Relaxed structures: Sr4SbTe2Cl

Films of Sr4SbTe2Cl with (100) faces were cut to different thicknesses. Each has the bulk's composition, and bare surfaces. Indices refer to the conventional cell of the ordered crystal (I4/mmm). On the tetragonal axes of the simpler crystal in which Cl and Sb aren't told apart, (100) is of the type {110}. The in-plane lattice was held at the bulk's, and all atoms relaxed.

Sr4SbTe2Cl (I4/mmm), relaxed in PBEsol (GPAW):
{"group": "I4/mmm", "cell": {"a": 6.517, "c": 13.146}, "sites": [["Cl", "2b", 0, 0, 0.5], ["Sb", "2a", 0, 0, 0], ["Sr", "4c", 0, 0.5, 0], ["Sr", "4e", 0, 0, 0.2443], ["Te", "4d", 0, 0.5, 0.25]]}

The (100) surface of Sr4SbTe2Cl (I4/mmm), 6.5 Å film, relaxed in HSE06 (VASP):
16
Lattice="13.3786 0 0 0 6.5959 0 0 0 16.2619" pbc="T T F"
Sb 6.689 3.298 6.215
Te 3.229 0 6.332
Te 10.149 0 6.332
Sr 6.689 0 6.395
Sr 3.488 3.298 6.603
Sr 9.891 3.298 6.603
Cl 0 3.298 6.802
Sr 0 0 6.855
Sr 6.689 3.298 9.407
Cl 6.689 0 9.46
Sr 3.202 0 9.658
Sr 10.177 0 9.658
Sr 0 3.298 9.866
Te 3.46 3.298 9.93
Te 9.919 3.298 9.93
Sb 0 0 10.047

The (100) surface of Sr4SbTe2Cl (I4/mmm), 6.5 Å film, relaxed in PBEsol (GPAW):
16
Lattice="13.1456 0 0 0 6.5169 0 0 0 16.2619" pbc="T T F"
Te 3.19 0 6.342
Te 9.956 0 6.342
Sb 6.573 3.258 6.255
Sr 6.573 0 6.419
Sr 3.391 3.258 6.625
Sr 9.755 3.258 6.625
Cl 0 3.258 6.807
Sr 0 0 6.854
Sr 6.573 3.258 9.408
Cl 6.573 0 9.454
Sr 3.182 0 9.637
Sr 9.964 0 9.637
Sr 0 3.258 9.842
Te 3.383 3.258 9.92
Te 9.763 3.258 9.92
Sb 0 0 10.007

The (100) surface of Sr4SbTe2Cl (I4/mmm), 6.5 Å film, relaxed in r2SCAN (VASP):
16
Lattice="13.3632 0 0 0 6.6062 0 0 0 16.2619" pbc="T T F"
Sb 6.682 3.303 6.222
Te 3.227 0 6.328
Te 10.136 0 6.328
Sr 6.682 0 6.383
Sr 3.469 3.303 6.598
Sr 9.894 3.303 6.598
Cl 0 3.303 6.81
Sr 0 0 6.85
Sr 6.682 3.303 9.412
Cl 6.682 0 9.452
Sr 3.212 0 9.664
Sr 10.151 0 9.664
Sr 0 3.303 9.879
Te 3.454 3.303 9.933
Te 9.909 3.303 9.933
Sb 0 0 10.04

The (100) surface of Sr4SbTe2Cl (I4/mmm), 9.8 Å film, relaxed in HSE06 (VASP):
24
Lattice="13.3786 0 0 0 6.5959 0 0 0 19.5237" pbc="T T F"
Te 3.251 0 6.331
Te 10.127 0 6.331
Sb 6.689 3.298 6.449
Sr 6.689 0 6.522
Sr 3.513 3.298 6.515
Sr 9.865 3.298 6.515
Sr 0 0 6.639
Cl 0 3.298 6.644
Sb 0 0 9.762
Sr 3.251 0 9.762
Cl 6.689 0 9.762
Sr 10.128 0 9.762
Sr 0 3.298 9.762
Te 3.339 3.298 9.762
Sr 6.689 3.298 9.762
Te 10.039 3.298 9.762
Sr 0 0 12.885
Cl 0 3.298 12.879
Sr 6.689 0 13.001
Sr 3.513 3.298 13.009
Sr 9.865 3.298 13.009
Sb 6.689 3.298 13.075
Te 3.251 0 13.193
Te 10.127 0 13.193

The (100) surface of Sr4SbTe2Cl (I4/mmm), 9.8 Å film, relaxed in PBEsol (GPAW):
24
Lattice="13.1456 0 0 0 6.5169 0 0 0 19.5237" pbc="T T F"
Te 3.208 0 6.371
Te 9.938 0 6.371
Sr 3.416 3.258 6.548
Sb 6.573 3.258 6.499
Sr 9.73 3.258 6.548
Sr 6.573 0 6.575
Sr 0 0 6.668
Cl 0 3.258 6.68
Sb 0 0 9.762
Sr 3.231 0 9.762
Cl 6.573 0 9.762
Sr 9.915 0 9.762
Sr 0 3.258 9.762
Te 3.281 3.258 9.762
Sr 6.573 3.258 9.762
Te 9.864 3.258 9.762
Cl 0 3.258 12.844
Sr 0 0 12.856
Sr 6.573 0 12.949
Sr 3.416 3.258 12.976
Sb 6.573 3.258 13.025
Sr 9.73 3.258 12.976
Te 3.208 0 13.153
Te 9.938 0 13.153

The (100) surface of Sr4SbTe2Cl (I4/mmm), 9.8 Å film, relaxed in r2SCAN (VASP):
24
Lattice="13.3632 0 0 0 6.6062 0 0 0 19.5237" pbc="T T F"
Te 3.249 0 6.322
Te 10.114 0 6.322
Sr 6.682 0 6.517
Sr 3.496 3.303 6.506
Sb 6.682 3.303 6.451
Sr 9.867 3.303 6.506
Sr 0 0 6.633
Cl 0 3.303 6.651
Sb 0 0 9.762
Sr 3.258 0 9.762
Cl 6.682 0 9.762
Sr 10.105 0 9.762
Sr 0 3.303 9.762
Te 3.337 3.303 9.762
Sr 6.682 3.303 9.762
Te 10.026 3.303 9.762
Sr 0 0 12.89
Cl 0 3.303 12.873
Sr 6.682 0 13.006
Sr 3.496 3.303 13.017
Sr 9.867 3.303 13.017
Sb 6.682 3.303 13.072
Te 3.249 0 13.202
Te 10.114 0 13.202

The (100) surface of Sr4SbTe2Cl (I4/mmm), 13.0 Å film, relaxed in HSE06 (VASP):
32
Lattice="13.3786 0 0 0 6.5959 0 0 0 22.7856" pbc="T T F"
Te 3.24 0 6.285
Te 10.138 0 6.285
Sb 6.689 3.298 6.361
Sr 6.689 0 6.463
Sr 3.503 3.298 6.504
Sr 9.876 3.298 6.504
Sr 0 0 6.719
Cl 0 3.298 6.695
Sr 6.689 3.298 9.648
Sr 3.239 0 9.682
Cl 6.689 0 9.674
Sr 10.14 0 9.682
Sr 0 3.298 9.786
Te 3.344 3.298 9.766
Te 10.035 3.298 9.766
Sb 0 0 9.871
Sb 6.689 3.298 12.915
Te 3.345 0 13.02
Sr 6.689 0 12.999
Te 10.033 0 13.02
Sr 0 0 13.138
Cl 0 3.298 13.112
Sr 3.45 3.298 13.103
Sr 9.928 3.298 13.103
Cl 6.689 0 16.091
Sr 6.689 3.298 16.067
Sr 3.187 0 16.282
Sr 10.192 0 16.282
Sr 0 3.298 16.322
Sb 0 0 16.425
Te 3.449 3.298 16.5
Te 9.93 3.298 16.5

The (100) surface of Sr4SbTe2Cl (I4/mmm), 13.0 Å film, relaxed in PBEsol (GPAW):
32
Lattice="13.1456 0 0 0 6.5169 0 0 0 22.7856" pbc="T T F"
Te 3.198 0 6.338
Te 9.947 0 6.338
Sb 6.573 3.258 6.438
Sr 6.573 0 6.536
Sr 3.404 3.258 6.563
Sr 9.741 3.258 6.563
Sr 0 0 6.764
Cl 0 3.258 6.752
Sr 3.219 0 9.698
Cl 6.573 0 9.708
Sr 9.927 0 9.698
Sr 6.573 3.258 9.676
Sr 0 3.258 9.819
Te 3.286 3.258 9.793
Te 9.859 3.258 9.793
Sb 0 0 9.884
Sb 6.573 3.258 12.901
Te 3.286 0 12.993
Sr 6.573 0 12.967
Te 9.859 0 12.993
Sr 0 0 13.109
Cl 0 3.258 13.078
Sr 3.354 3.258 13.088
Sr 9.791 3.258 13.088
Cl 6.573 0 16.033
Sr 6.573 3.258 16.021
Sr 3.169 0 16.223
Sr 9.977 0 16.223
Sr 0 3.258 16.249
Sb 0 0 16.347
Te 3.375 3.258 16.448
Te 9.771 3.258 16.448

The (100) surface of Sr4SbTe2Cl (I4/mmm), 13.0 Å film, relaxed in r2SCAN (VASP):
32
Lattice="13.3632 0 0 0 6.6062 0 0 0 22.7856" pbc="T T F"
Te 3.239 0 6.274
Te 10.124 0 6.274
Sb 6.682 3.303 6.367
Sr 6.682 0 6.454
Sr 3.485 3.303 6.493
Sr 9.878 3.303 6.493
Sr 0 0 6.708
Cl 0 3.303 6.7
Sr 6.682 3.303 9.65
Sr 3.246 0 9.681
Cl 6.682 0 9.68
Sr 10.117 0 9.681
Sr 0 3.303 9.795
Te 3.342 3.303 9.762
Te 10.022 3.303 9.762
Sb 0 0 9.865
Sb 6.682 3.303 12.921
Te 3.34 0 13.023
Sr 6.682 0 12.991
Te 10.023 0 13.023
Sr 0 0 13.136
Cl 0 3.303 13.106
Sr 3.435 3.303 13.105
Sr 9.928 3.303 13.105
Cl 6.682 0 16.085
Sr 6.682 3.303 16.077
Sr 3.197 0 16.293
Sr 10.166 0 16.293
Sr 0 3.303 16.331
Sb 0 0 16.419
Te 3.443 3.303 16.511
Te 9.92 3.303 16.511

The (100) surface of Sr4SbTe2Cl (I4/mmm), 16.3 Å film, relaxed in HSE06 (VASP):
40
Lattice="13.3786 0 0 0 6.5959 0 0 0 26.0474" pbc="T T F"
Te 3.246 0 6.263
Te 10.133 0 6.263
Sb 6.689 3.298 6.414
Sr 6.689 0 6.483
Sr 3.509 3.298 6.477
Sr 9.869 3.298 6.477
Cl 0 3.298 6.645
Sr 0 0 6.656
Sr 3.246 0 9.671
Cl 6.689 0 9.714
Sr 10.133 0 9.671
Sr 0 3.298 9.746
Te 3.343 3.298 9.726
Sr 6.689 3.298 9.712
Te 10.036 3.298 9.726
Sb 0 0 9.798
Sr 0 0 13.024
Te 3.346 0 13.024
Sr 6.689 0 13.024
Te 10.032 0 13.024
Cl 0 3.298 13.024
Sr 3.467 3.298 13.024
Sb 6.689 3.298 13.024
Sr 9.912 3.298 13.024
Sb 0 0 16.249
Cl 6.689 0 16.334
Sr 0 3.298 16.302
Te 3.343 3.298 16.321
Sr 6.689 3.298 16.335
Te 10.036 3.298 16.321
Sr 3.246 0 16.376
Sr 10.133 0 16.376
Sr 0 0 19.391
Cl 0 3.298 19.403
Sr 6.689 0 19.564
Sr 3.509 3.298 19.571
Sb 6.689 3.298 19.634
Sr 9.869 3.298 19.571
Te 3.246 0 19.785
Te 10.133 0 19.785

The (100) surface of Sr4SbTe2Cl (I4/mmm), 16.3 Å film, relaxed in PBEsol (GPAW):
40
Lattice="13.1456 0 0 0 6.5169 0 0 0 26.0474" pbc="T T F"
Te 3.203 0 6.335
Te 9.942 0 6.335
Sr 3.412 3.258 6.546
Sb 6.573 3.258 6.502
Sr 9.734 3.258 6.546
Sr 6.573 0 6.571
Sr 0 0 6.722
Cl 0 3.258 6.721
Sr 3.225 0 9.707
Sr 9.921 0 9.707
Sb 0 0 9.834
Cl 6.573 0 9.756
Sr 0 3.258 9.79
Te 3.284 3.258 9.764
Sr 6.573 3.258 9.755
Te 9.862 3.258 9.764
Sr 0 0 13.024
Te 3.286 0 13.024
Sr 6.573 0 13.024
Te 9.86 0 13.024
Cl 0 3.258 13.024
Sr 3.369 3.258 13.024
Sb 6.573 3.258 13.024
Sr 9.776 3.258 13.024
Sb 0 0 16.214
Sr 3.225 0 16.34
Cl 6.573 0 16.291
Sr 9.921 0 16.34
Sr 0 3.258 16.257
Te 3.284 3.258 16.284
Sr 6.573 3.258 16.292
Te 9.862 3.258 16.284
Sr 0 0 19.325
Cl 0 3.258 19.327
Sr 6.573 0 19.476
Sr 3.412 3.258 19.501
Sb 6.573 3.258 19.545
Sr 9.734 3.258 19.501
Te 3.203 0 19.713
Te 9.942 0 19.713

The (100) surface of Sr4SbTe2Cl (I4/mmm), 16.3 Å film, relaxed in r2SCAN (VASP):
40
Lattice="13.3632 0 0 0 6.6062 0 0 0 26.0474" pbc="T T F"
Te 3.244 0 6.245
Te 10.119 0 6.245
Sb 6.682 3.303 6.41
Sr 6.682 0 6.466
Sr 3.493 3.303 6.46
Sr 9.871 3.303 6.46
Sr 0 0 6.643
Cl 0 3.303 6.645
Sr 3.253 0 9.664
Cl 6.682 0 9.711
Sr 10.11 0 9.664
Sr 0 3.303 9.745
Te 3.34 3.303 9.719
Sr 6.682 3.303 9.709
Te 10.023 3.303 9.719
Sb 0 0 9.791
Sr 0 0 13.024
Te 3.341 0 13.024
Sr 6.682 0 13.024
Te 10.022 0 13.024
Cl 0 3.303 13.024
Sr 3.452 3.303 13.024
Sb 6.682 3.303 13.024
Sr 9.911 3.303 13.024
Sb 0 0 16.257
Cl 6.682 0 16.336
Sr 0 3.303 16.303
Te 3.34 3.303 16.329
Sr 6.682 3.303 16.339
Te 10.023 3.303 16.329
Sr 3.253 0 16.383
Sr 10.11 0 16.383
Sr 0 0 19.404
Cl 0 3.303 19.403
Sr 6.682 0 19.581
Sr 3.493 3.303 19.587
Sb 6.682 3.303 19.637
Sr 9.871 3.303 19.587
Te 3.244 0 19.802
Te 10.119 0 19.802
